H4Hg2As2BrCl (Pmm2)

H4Hg2As2BrCl was built from H2HgNCl (Pmma) by replacing 50% of the Cl by Br in an ordered pattern, then replacing N by As.

How was it computed?
Structure relaxed by r2SCAN+D3(BJ) in the program VASP. Also run on that structure: the hybrid HSE06+D3(BJ) (VASP). Relaxed separately: rev-vdW-DF2 (Quantum ESPRESSO).

Computing times, on virtual CPUs of a shared Intel Xeon server
Method | k-points | One run
r2SCAN+D3(BJ) (VASP) | 3×5×4 | not given
r2SCAN+D3(BJ) (GPAW) | 3×5×4 | 5.5 min on 4 CPUs
rev-vdW-DF2 (Quantum ESPRESSO) | 3×5×4 | not given
GLLB-SC (GPAW) | 3×5×4 | 2.7 min on 2 CPUs
SCAN+rVV10 (VASP) | 3×5×4 | not given
DD-r2SCANH (VASP) | 2×3×3 | not given
HSE06+D3(BJ) (VASP) | 2×4×3 | not given
HSE06+BSE (VASP) | 5×7×6 | not given
One run is the wall time to compute the 10-atom cell from scratch, at fixed geometry with those k-points, plus any analysis of its bands, orbitals and charges, which differs between methods. One run of DD-r2SCANH (VASP) leaves out the run for its permittivity. Semilocal runs correct the energies, forces and stresses of HSE06+D3(BJ) (VASP) for a coarse k-mesh, and a single run's time leaves them out. The time of a method with +BSE in its name includes its semilocal bands and screening, but not the run whose gap it borrows.

Spin-orbit coupling is left out of the properties listed below, though the crystal holds Hg. The formation energy's elemental references include the Br2 molecule. The HSE06+D3(BJ) k-mesh is coarse, which can put its gap about 0.05 eV off.

Where are the atoms?
The crystal is orthorhombic (Pmm2). Its primitive cell in JSON:
{"lattice_angstrom": [[0.0, -7.6607, 0.0], [-4.5121, 0.0, 0.0], [0.0, 0.0, -6.0746]], "species": ["H", "H", "H", "H", "As", "As", "Br", "Cl", "Hg", "Hg"], "fractional": [[0.25, 0.2549, 0.4229], [0.75, 0.7448, 0.5785], [0.25, 0.7451, 0.4229], [0.75, 0.2552, 0.5785], [0.25, 0.0, 0.263], [0.75, 0.0, 0.7379], [0.25, 0.5, 0.7939], [0.75, 0.5, 0.1963], [0.9982, 0.0, 0.003], [0.5018, 0.0, 0.003]]}

What does the calculation predict?
Property | r2SCAN+D3(BJ) | HSE06+D3(BJ) | rev-vdW-DF2
Band gap (eV) | 2.34 | 2.97 | 1.69
Formation energy (eV/atom) | −0.200 | n/a | −0.135
Volume per atom (Å³) | 21.00 | n/a | 21.45
Harmonic-mean electron mass (m_e) | 0.433 | n/a | n/a

In r2SCAN+D3(BJ) the gap is direct. Excitons were added by the Bethe-Salpeter equation (HSE06+BSE, in VASP), on r2SCAN bands moved rigidly to the gap of HSE06+D3(BJ). The equation's k-mesh and limited bands can put its refractive index 5% off, or 10% near the absorption edge. HSE06's gap is often 1 to 3 eV too narrow in a wide-gap crystal, and about 1 eV in a thin film, which puts the excitons too low by as much, and an index up to 15% too high. In HSE06+BSE, the mean refractive index at 589 nm is 2.50.

What is known of its stability?
At 0 K, the machine-learned potential MACE-MPA-0+D3(BJ) finds it unstable, with imaginary vibration at the zone centre (down to 124i cm⁻¹).